Computed properties of Sc2Ag2C (R-3m)

The starting structure is a calculated one from the Alexandria database (agm005813155).

Structure relaxed by r2SCAN in our DFT code. Also run on that structure: the hybrid HSE06 (our DFT code). Relaxed separately: PBEsol (our DFT code) and the machine-learned potential PET-OMAD-S.

Computing times, on virtual CPUs of a shared AMD EPYC server
Method | k-points | One run
r2SCAN (our DFT code) | 13×13×13 | 79 s on 1 CPU
r2SCAN (VASP) | 13×13×13 | not given
PBEsol (our DFT code) | 13×13×13 | 54 s on 1 CPU
MVS (VASP) | 13×13×13 | not given
r2SCAN+rVV10 (our DFT code) | 13×13×13 | 46 s on 1 CPU
HSE06 (our DFT code) | 12×12×12 | 99 s on 16 CPUs
HSEsol (our DFT code) | 12×12×12 | 96 s on 16 CPUs
PET-OMAD-S | n/a | under 1 s on 1 CPU
One run is the wall time to compute the 5-atom cell from scratch, at fixed geometry with those k-points, plus any analysis of its bands, orbitals and charges, which differs between methods.

The formation energy's elemental references include diamond-cubic C. HSE06 tends to make a metal's bands too wide and its moments too large, so a GGA is often nearer to measurement. The density of states is a broadened average over interpolated bands, and can be 20% or more from the value at the Fermi level itself.

Property | r2SCAN | HSE06 | PBEsol | PET-OMAD-S
Formation energy (eV/atom) | −0.391 | n/a | −0.321 | −0.306
Volume per atom (Å³) | 17.30 | n/a | 16.74 | 16.74
Bulk modulus (GPa) | n/a | n/a | 96 | 83
Density of states at E_F (states/eV per atom) | 0.40 | 0.33 | 0.47 | n/a
Shear modulus (GPa) | n/a | n/a | 39 | 34
Debye temperature from elasticity (K) | n/a | n/a | 322 | 303
Highest phonon at Γ (cm⁻¹) | n/a | n/a | 514 | 489

It has no band gap in r2SCAN, and the states at the Fermi level are mainly Sc d. It has none in HSE06 or HSEsol either.

At 0 K, PBEsol finds no imaginary vibration at the zone centre, though PET-OMAD-S finds a vibration that is very soft or unstable.

data_Sc2Ag2C
_symmetry_space_group_name_H-M 'R-3m'
_symmetry_Int_Tables_number 166
_cell_length_a 3.29
_cell_length_b 3.29
_cell_length_c 27.69
_cell_angle_alpha 90
_cell_angle_beta 90
_cell_angle_gamma 120
loop_
_atom_site_label
_atom_site_fract_x
_atom_site_fract_y
_atom_site_fract_z
C1 0 0 0
Sc1 0 0 0.3778
Ag1 0 0 0.1284